Crystal record: W3Fe3Ge2 (Pmmm)

This crystal was modelled from Mo3Fe3Ge2 (Pmmm; itself made from Mn3Ge by substitution) by replacing Mo by W.

Structure relaxed by PBE in the program VASP. Also run on that structure: rSCAN (VASP). Relaxed separately: the machine-learned potential SevenNet-0.

Computing times, on virtual CPUs of a shared server
Method | k-points | One run
PBE (VASP) | 10×9×4 | 2.4 min on 8 CPUs
rSCAN (VASP) | 10×9×4 | 4.7 min on 8 CPUs
SevenNet-0 | n/a | under 1 s on 1 CPU
One run is the wall time to compute the 8-atom cell from scratch, at fixed geometry with those k-points, plus any analysis of its bands, orbitals and charges, which differs between methods.

A machine-learned potential finds that this structure, once disturbed, distorts and gains at least 8 meV per atom. The density of states is a broadened average over interpolated bands, and can be 20% or more from the value at the Fermi level itself. Bulk W3Fe3Ge2 was computed with parallel spins. At its relaxed geometry under PBE, one antiparallel start ends about 40 meV per magnetic atom higher, and no other order was tried.

Property | PBE | SevenNet-0 | rSCAN
Formation energy (eV/atom) | 0.173 | 0.008 | n/a
Spin moment per atom (μB) | 0.73 | n/a | 0.89
Volume per atom (Å³) | 13.99 | 13.72 | n/a
Bulk modulus (GPa) | n/a | 220 | n/a
Density of states within 0.4 eV of E_F (states/eV per atom) | 0.80 | n/a | 0.57

It has no band gap in PBE, and the states at the Fermi level are mainly Fe d and W d.

At 0 K, SevenNet-0 finds it unstable, with imaginary vibration at the zone centre (down to 83i cm⁻¹). In PBE it is unstable against its elements.

The crystal is orthorhombic (Pmmm). Its primitive cell in JSON:
{"lattice_angstrom": [[3.3391, 0.0, 0.0], [0.0, 0.0, -4.0975], [0.0, 8.1785, 0.0]], "species": ["Fe", "Fe", "Fe", "Ge", "Ge", "W", "W", "W"], "fractional": [[0.5, 0.0, 0.0], [0.0, 0.5, 0.0], [0.5, 0.0, 0.5], [0.0, 0.0, 0.7491], [0.0, 0.0, 0.2509], [0.5, 0.5, 0.7588], [0.5, 0.5, 0.2412], [0.0, 0.5, 0.5]]}